BiVSe4 (C2/m)

BiVSe4 was derived from BiTaS4 (C2/m) by replacing S by Se, then replacing Ta by V.

Structure relaxed by rev-vdW-DF2 in the program VASP. Also run on that structure: the hybrid HSE06+D3(BJ) (VASP). Relaxed separately: r2SCAN+D3(BJ) (VASP).

Computing times, on virtual CPUs of a shared Intel Xeon server
Method | k-points | One run
rev-vdW-DF2 (VASP) | 10×6×10 | not given
r2SCAN+D3(BJ) (VASP) | 10×6×10 | not given
HSE06+D3(BJ) (VASP) | 5×3×5 | not given
PBEsol+DMFT (w2dynamics) | 10×10×6 | 8 min on 8 CPUs
One run is the wall time to compute the 6-atom cell from scratch, at fixed geometry with those k-points, plus any analysis of its bands, orbitals and charges, which differs between methods. DMFT's k-points and times are for primitive cells, which can have fewer atoms, and one run covers its bands and all the iterations of its loop.

The density of states is a broadened average over interpolated bands, and can be 20% or more from the value at the Fermi level itself. The spins were started parallel, and another order may lie lower.

data_BiVSe4
_symmetry_space_group_name_H-M 'C2/m'
_symmetry_Int_Tables_number 12
_cell_length_a 12.898
_cell_length_b 3.664
_cell_length_c 7.007
_cell_angle_alpha 90
_cell_angle_beta 119.13
_cell_angle_gamma 90
loop_
_atom_site_label
_atom_site_fract_x
_atom_site_fract_y
_atom_site_fract_z
Se1 0.1289 0 0.7601
Se2 0.6389 0 0.3493
V1 0 0.5 0.5
Bi1 0 0 0

Property | rev-vdW-DF2 | HSE06+D3(BJ) | r2SCAN+D3(BJ)
Formation energy (eV/atom) | −0.380 | n/a | −0.459
Spin moment per atom (μB) | 0.07 | 0.13 | 0.14
Volume per atom (Å³) | 24.10 | n/a | 24.05
Density of states at E_F (states/eV per atom) | 0.62 | n/a | 0.56

It has no band gap in rev-vdW-DF2, and the states at the Fermi level are mainly V d and Se p. Dynamical mean-field theory (PBEsol+DMFT in w2dynamics; U = 4.9 eV and J = 0.64 eV on V d; a static U of 3 eV on Se p) describes the paramagnet at 600 K. Such results depend on U and J, and some true Mott insulators stay metals. The paramagnet is a Fermi liquid. It has a mass enhancement of 1.4 and unscreened d moments of up to 0.7 μB.